Crystal record: BaAg2AlSn (Imm2)

This crystal was derived from BaAg2GaSn (Imm2) by replacing Ga by Al.

Method
r2SCAN: meta-GGA DFT (our DFT code), gave the structure
PBEsol: plane-wave DFT (our DFT code), relaxed for itself

Computing times, on virtual CPUs of a shared AMD EPYC server
Method | k-points | One run
r2SCAN (our DFT code) | 9×9×9 | 1.9 min on 1 CPU
PBEsol (our DFT code) | 9×9×9 | 76 s on 1 CPU
r2SCAN+SOC (our DFT code) | 9×9×9 | 2.7 min on 2 CPUs
r2SCAN-L (VASP) | 9×9×9 | not given
HSE06 (our DFT code) | 7×7×7 | 1.9 min on 4 CPUs
HSEsol (our DFT code) | 7×7×7 | 3.4 min on 4 CPUs
One run is the wall time to compute the 5-atom cell from scratch, at fixed geometry with those k-points, plus any analysis of its bands, orbitals and charges, which differs between methods.

The plasma energy is the unscreened one, from the bands' slopes on the Fermi surface, which was sampled on a fine grid of its own, and not on the k-mesh. It is not the plasmon's energy, which is shifted by transitions between bands. Among metals that have been measured, Drude fits to optical data mostly come within 10% of such values for simple and noble metals. They are up to about 40% lower for transition metals and their compounds, and lower still for strongly correlated ones. The mean over directions is a root mean square. The product ρλ of resistivity and mean free path follows from the Fermi surface alone, which was sampled on a fine grid of its own, and not on the k-mesh. It assumes one mean free path λ for all electrons, and gives neither ρ nor λ by itself. The smaller it is, the less resistivity a thin film's or wire's surfaces add. As a guide to real films it is rough: among metals that have been measured, fits to resistivity against thickness match it for some, and are larger for most, at times tenfold. The mean over directions is a harmonic one.

Properties
Property | Method and value
Formation energy (eV/atom) | r2SCAN gives −0.335, PBEsol gives −0.329
Volume per atom (Å³) | r2SCAN gives 25.44, PBEsol gives 24.42
Drude plasma energy (mean over directions), in eV | r2SCAN gives 4.32, PBEsol gives 4.34
Resistivity times mean free path, ρλ (mean over directions), in 10⁻¹⁶ Ω m² | r2SCAN gives 21.9, PBEsol gives 20.1

It has no band gap in r2SCAN. It has none in HSE06 or HSEsol either.

Stability
At 0 K, the machine-learned potential PET-OMat-S finds no imaginary vibration in a supercell of 40 atoms.

Structure
The crystal is orthorhombic (Imm2). Its primitive cell in POSCAR format:
BaAg2AlSn
1.0
-4.6758 0 0
0 4.7953 0
2.3379 -2.3976 -5.6726
Al Ag Sn Ba
1 2 1 1
Direct
0.382 0.382 0.764
0.6136 0.6136 0.2272
0.2737 0.7737 0.5473
0.747 0.247 0.494
0.0027 0.0027 0.0055